Relaxed structures: Ni3Cu3Sn2

Shear strain was applied to Ni3Cu3Sn2 between [010] and [001]. The strain is the decrease of the right angle between them, in hundredths of a radian. Indices refer to the conventional cell of the ordered crystal (Pmm2). Only the atoms relaxed in the strained cells.

Ni3Cu3Sn2 (Pmm2), +1.5% shear strain between [010] and [001], relaxed in PBE (VASP):
{"group": "Pm", "cell": {"a": 4.678, "b": 4.311, "c": 5.436, "beta": 90.86}, "sites": [["Cu", "1a", 0.1566, 0, 0.7553], ["Cu", "1a", 0.1605, 0, 0.2446], ["Cu", "1a", 0.7002, 0, 0.4979], ["Ni", "1b", 0.3186, 0.5, 0.0008], ["Ni", "1b", 0.8336, 0.5, 0.7523], ["Ni", "1b", 0.8348, 0.5, 0.2492], ["Sn", "1a", 0.6628, 0, 0.9987], ["Sn", "1b", 0.3329, 0.5, 0.5012]]}

Ni3Cu3Sn2 (Pmm2), +3% shear strain between [010] and [001], relaxed in PBE (VASP):
{"group": "Pm", "cell": {"a": 4.678, "b": 4.311, "c": 5.437, "beta": 91.72}, "sites": [["Cu", "1a", 0.1546, 0, 0.7554], ["Cu", "1a", 0.1624, 0, 0.2444], ["Cu", "1a", 0.6999, 0, 0.4956], ["Ni", "1b", 0.3188, 0.5, 0.0016], ["Ni", "1b", 0.8332, 0.5, 0.7531], ["Ni", "1b", 0.8355, 0.5, 0.2499], ["Sn", "1a", 0.6628, 0, 0.9974], ["Sn", "1b", 0.3328, 0.5, 0.5026]]}

Ni3Cu3Sn2 (Pmm2), +4.5% shear strain between [010] and [001], relaxed in PBE (VASP):
{"group": "Pm", "cell": {"a": 4.679, "b": 4.311, "c": 5.438, "beta": 92.58}, "sites": [["Cu", "1a", 0.1527, 0, 0.7556], ["Cu", "1a", 0.1642, 0, 0.2442], ["Cu", "1a", 0.6995, 0, 0.4935], ["Ni", "1b", 0.3191, 0.5, 0.0025], ["Ni", "1b", 0.8328, 0.5, 0.7538], ["Ni", "1b", 0.8361, 0.5, 0.2505], ["Sn", "1a", 0.6629, 0, 0.9961], ["Sn", "1b", 0.3327, 0.5, 0.5039]]}
